Relaxed structures: Ti6NbBi

In Ti6NbBi, a fraction x of the Ti atoms was replaced by Zr. Every composition used one cell of 8 atoms with 6 of these sites, and the atoms and the lattice relaxed.

Ti6NbBi (Amm2), relaxed in PBEsol (our DFT code):
{"group": "Amm2", "cell": {"a": 4.47, "b": 6.701, "c": 9.357}, "sites": [["Bi", "2b", 0.5, 0, 0.2704], ["Nb", "2a", 0, 0, 0.5185], ["Ti", "2a", 0, 0, 0.002], ["Ti", "2b", 0.5, 0, 0.7932], ["Ti", "4d", 0, 0.2204, 0.7614], ["Ti", "4e", 0.5, 0.2365, 0.5274]]}

Ti6NbBi (Amm2), relaxed in vdW-DF3-opt2 (Quantum ESPRESSO):
{"group": "Amm2", "cell": {"a": 4.476, "b": 6.75, "c": 9.397}, "sites": [["Bi", "2b", 0.5, 0, 0.27], ["Nb", "2a", 0, 0, 0.5186], ["Ti", "2a", 0, 0, 0.0017], ["Ti", "2b", 0.5, 0, 0.7937], ["Ti", "4d", 0, 0.22, 0.7614], ["Ti", "4e", 0.5, 0.2366, 0.5274]]}

Ti6NbBi (Amm2), relaxed in r2SCAN+SOC (our DFT code):
{"group": "Amm2", "cell": {"a": 4.54, "b": 6.716, "c": 9.48}, "sites": [["Bi", "2b", 0.5, 0, 0.2728], ["Nb", "2a", 0, 0, 0.5195], ["Ti", "2a", 0, 0, 0.9978], ["Ti", "2b", 0.5, 0, 0.7934], ["Ti", "4d", 0, 0.2219, 0.7605], ["Ti", "4e", 0.5, 0.2374, 0.5286]]}

Ti6NbBi (Amm2), relaxed in HSE06 (our DFT code):
{"group": "Amm2", "cell": {"a": 4.545, "b": 6.653, "c": 9.5}, "sites": [["Bi", "2b", 0.5, 0, 0.2764], ["Nb", "2a", 0, 0, 0.5193], ["Ti", "2a", 0, 0, 0.9936], ["Ti", "2b", 0.5, 0, 0.7949], ["Ti", "4d", 0, 0.2231, 0.7583], ["Ti", "4e", 0.5, 0.238, 0.5304]]}

Ti6NbBi (Amm2), relaxed in vdW-DF2 (SIESTA):
{"group": "Amm2", "cell": {"a": 4.593, "b": 6.965, "c": 9.687}, "sites": [["Bi", "2b", 0.5, 0, 0.2692], ["Nb", "2a", 0, 0, 0.5213], ["Ti", "2a", 0, 0, 0.9989], ["Ti", "2b", 0.5, 0, 0.7934], ["Ti", "4d", 0, 0.2166, 0.7619], ["Ti", "4e", 0.5, 0.2372, 0.5275]]}

ZrTi5NbBi (Amm2), unstable to distortion according to a learned potential, relaxed in PBEsol (our DFT code):
{"group": "Amm2", "cell": {"a": 4.503, "b": 6.844, "c": 9.427}, "sites": [["Bi", "2b", 0.5, 0, 0.2689], ["Nb", "2a", 0, 0, 0.5177], ["Ti", "2b", 0.5, 0, 0.7902], ["Ti", "4d", 0, 0.2179, 0.759], ["Ti", "4e", 0.5, 0.2291, 0.5277], ["Zr", "2a", 0, 0, 0.0114]]}

ZrTi5NbBi (Amm2), unstable to distortion according to a learned potential, relaxed in r2SCAN+SOC (our DFT code):
{"group": "Amm2", "cell": {"a": 4.547, "b": 6.918, "c": 9.539}, "sites": [["Bi", "2b", 0.5, 0, 0.2683], ["Nb", "2a", 0, 0, 0.5188], ["Ti", "2b", 0.5, 0, 0.7917], ["Ti", "4d", 0, 0.2186, 0.7594], ["Ti", "4e", 0.5, 0.2278, 0.5273], ["Zr", "2a", 0, 0, 0.0094]]}

Zr4Ti2NbBi (Amm2), relaxed in PBEsol (our DFT code):
{"group": "Amm2", "cell": {"a": 4.773, "b": 6.764, "c": 10.131}, "sites": [["Bi", "2b", 0.5, 0, 0.2994], ["Nb", "2a", 0, 0, 0.5153], ["Ti", "2a", 0, 0, 0.9767], ["Ti", "2b", 0.5, 0, 0.7897], ["Zr", "4d", 0, 0.2393, 0.752], ["Zr", "4e", 0.5, 0.2398, 0.0383]]}

Zr4Ti2NbBi (Amm2), relaxed in vdW-DF3-opt2 (Quantum ESPRESSO):
{"group": "Amm2", "cell": {"a": 4.769, "b": 6.854, "c": 10.156}, "sites": [["Bi", "2b", 0.5, 0, 0.2971], ["Nb", "2a", 0, 0, 0.5155], ["Ti", "2a", 0, 0, 0.9773], ["Ti", "2b", 0.5, 0, 0.7912], ["Zr", "4d", 0, 0.2371, 0.7528], ["Zr", "4e", 0.5, 0.2417, 0.0375]]}

Zr4Ti2NbBi (Amm2), relaxed in r2SCAN+SOC (our DFT code):
{"group": "Amm2", "cell": {"a": 4.784, "b": 6.924, "c": 10.239}, "sites": [["Bi", "2b", 0.5, 0, 0.2984], ["Nb", "2a", 0, 0, 0.5157], ["Ti", "2a", 0, 0, 0.9754], ["Ti", "2b", 0.5, 0, 0.7925], ["Zr", "4d", 0, 0.2385, 0.7526], ["Zr", "4e", 0.5, 0.2416, 0.0373]]}

Zr4Ti2NbBi (Amm2), relaxed in HSE06 (our DFT code):
{"group": "Amm2", "cell": {"a": 4.694, "b": 7.038, "c": 10.232}, "sites": [["Bi", "2b", 0.5, 0, 0.2954], ["Nb", "2a", 0, 0, 0.5131], ["Ti", "2a", 0, 0, 0.9756], ["Ti", "2b", 0.5, 0, 0.7987], ["Zr", "4d", 0, 0.2351, 0.7537], ["Zr", "4e", 0.5, 0.2473, 0.0356]]}

Zr4Ti2NbBi (Amm2), relaxed in vdW-DF2 (SIESTA):
{"group": "Amm2", "cell": {"a": 4.801, "b": 7.389, "c": 10.285}, "sites": [["Bi", "2b", 0.5, 0, 0.2789], ["Nb", "2a", 0, 0, 0.5172], ["Ti", "2a", 0, 0, 0.9874], ["Ti", "2b", 0.5, 0, 0.7983], ["Zr", "4d", 0, 0.2244, 0.7592], ["Zr", "4e", 0.5, 0.244, 0.5307]]}

Zr5TiNbBi (Amm2), relaxed in PBEsol (our DFT code):
{"group": "Amm2", "cell": {"a": 4.628, "b": 7.441, "c": 9.787}, "sites": [["Bi", "2b", 0.5, 0, 0.2686], ["Nb", "2a", 0, 0, 0.5105], ["Ti", "2b", 0.5, 0, 0.8002], ["Zr", "2a", 0, 0, 0.0096], ["Zr", "4d", 0, 0.2219, 0.7595], ["Zr", "4e", 0.5, 0.2309, 0.5269]]}

Zr5TiNbBi (Amm2), relaxed in r2SCAN+SOC (our DFT code):
{"group": "Amm2", "cell": {"a": 4.678, "b": 7.485, "c": 10.005}, "sites": [["Bi", "2b", 0.5, 0, 0.2683], ["Nb", "2a", 0, 0, 0.5142], ["Ti", "2b", 0.5, 0, 0.8006], ["Zr", "2a", 0, 0, 0.0048], ["Zr", "4d", 0, 0.224, 0.7603], ["Zr", "4e", 0.5, 0.2301, 0.5265]]}

Zr6NbBi (Amm2), relaxed in PBEsol (our DFT code):
{"group": "Amm2", "cell": {"a": 5.021, "b": 6.688, "c": 10.352}, "sites": [["Bi", "2b", 0.5, 0, 0.2372], ["Nb", "2a", 0, 0, 0.56], ["Zr", "2a", 0, 0, 0.0193], ["Zr", "2b", 0.5, 0, 0.7701], ["Zr", "4d", 0, 0.2481, 0.2843], ["Zr", "4e", 0.5, 0.222, 0.5031]]}

Zr6NbBi (Amm2), relaxed in vdW-DF3-opt2 (Quantum ESPRESSO):
{"group": "Amm2", "cell": {"a": 5.045, "b": 6.727, "c": 10.391}, "sites": [["Bi", "2b", 0.5, 0, 0.2381], ["Nb", "2a", 0, 0, 0.5591], ["Zr", "2a", 0, 0, 0.0179], ["Zr", "2b", 0.5, 0, 0.772], ["Zr", "4d", 0, 0.2489, 0.2832], ["Zr", "4e", 0.5, 0.2219, 0.504]]}

Zr6NbBi (Amm2), relaxed in r2SCAN+SOC (our DFT code):
{"group": "Amm2", "cell": {"a": 5.0, "b": 6.989, "c": 10.369}, "sites": [["Bi", "2b", 0.5, 0, 0.2296], ["Nb", "2a", 0, 0, 0.5718], ["Zr", "2a", 0, 0, 0.0171], ["Zr", "2b", 0.5, 0, 0.769], ["Zr", "4d", 0, 0.2379, 0.289], ["Zr", "4e", 0.5, 0.2172, 0.4981]]}

Zr6NbBi (Amm2), relaxed in vdW-DF2 (SIESTA):
{"group": "Amm2", "cell": {"a": 5.131, "b": 7.104, "c": 10.668}, "sites": [["Bi", "2b", 0.5, 0, 0.2378], ["Nb", "2a", 0, 0, 0.5613], ["Zr", "2a", 0, 0, 0.0154], ["Zr", "2b", 0.5, 0, 0.7733], ["Zr", "4d", 0, 0.2476, 0.7828], ["Zr", "4e", 0.5, 0.2199, 0.5042]]}
